Relaxed structures: ScGaAl2N4

In ScGaAl2N4, every Ga atom was replaced by B, Y or In. Each began in the structure of ScGaAl2N4, and the atoms and the lattice relaxed within its symmetry.

ScInAl2N4 (P-42m), held on the lattice of ScGaAl2N4, relaxed in PBEsol (VASP):
{"group": "P-42m", "cell": {"a": 4.511, "c": 4.563}, "sites": [["Al", "2f", 0, 0.5, 0.5], ["In", "1a", 0, 0, 0], ["N", "4n", 0.2564, 0.2564, 0.2854], ["Sc", "1d", 0.5, 0.5, 0]]}
